Computed properties of Fe2Ni (Pnma)

The starting structure is a calculated one from the Alexandria database (agm003209578).

We optimised the atoms and lattice with plane-wave r2SCAN in VASP, keeping the symmetry. We then ran BEEF-vdW (VASP) on the result. For comparison we relaxed it with PBEsol (VASP) and the machine-learned potential PET-OMat-S.

Computing times, on virtual CPUs of a shared Intel Xeon server
Method | k-points | One run
r2SCAN (VASP) | 6×9×4 | not given
r2SCAN (GPAW) | 6×9×4 | 22 min on 8 CPUs
PBEsol (VASP) | 6×9×4 | not given
BEEF-vdW (VASP) | 6×9×4 | not given
PET-OMat-S | n/a | under 1 s on 1 CPU
PBEsol+DMFT (w2dynamics) | 10×8×4 | not given
One run is the wall time to compute the 12-atom cell from scratch, at fixed geometry with those k-points, plus any analysis of its bands, orbitals and charges, which differs between methods. DMFT's k-points and times are for primitive cells, which can have fewer atoms, and one run covers its bands and all the iterations of its loop.

r2SCAN tends to overstate a metal's moments. BEEF-vdW is a GGA with nonlocal correlation for dispersion forces, fitted with surface chemistry in mind. The density of states is a broadened average over interpolated bands, and can be 20% or more from the value at the Fermi level itself. The spins were started parallel, and another order may lie lower.

The crystal is orthorhombic, Pnma (No. 62), with a = 5.131 Å, b = 3.491 Å, c = 7.664 Å. Its sites are Fe 4c (0.126, 1/4, 0.922), 4c (0.125, 1/4, 0.260); Ni 4c (0.120, 1/4, 0.585).

Property | Method and value
Formation energy (eV/atom) | r2SCAN gives −0.025, PBEsol gives 0.029, PET-OMat-S gives 0.014
Spin moment per atom (μB) | r2SCAN gives 2.08, PBEsol gives 1.73, BEEF-vdW gives 1.96
Volume per atom (Å³) | r2SCAN gives 11.44, PBEsol gives 10.81, PET-OMat-S gives 11.44
Bulk modulus (GPa) | PET-OMat-S gives 146
Density of states within 0.4 eV of E_F (states/eV per atom) | r2SCAN gives 0.73, PBEsol gives 1.22, BEEF-vdW gives 0.94

It has no band gap in r2SCAN, and the states at the Fermi level are mainly Fe d and Ni d. The force field EAM disagrees on the bulk modulus, giving 213 GPa. Dynamical mean-field theory (PBEsol+DMFT in w2dynamics; U = 6.6 eV and J = 0.82 eV on Fe d; U = 8.5 eV and J = 0.93 eV on Ni d) describes the paramagnet at 600 K. Such results depend on U and J. The paramagnet is a bad metal, in which d electrons of Fe scatter too strongly to form quasiparticles, so it has no mass enhancement. It has unscreened d moments of up to 1.9 μB.

At 0 K, PET-OMat-S finds no imaginary vibration in a supercell of 48 atoms.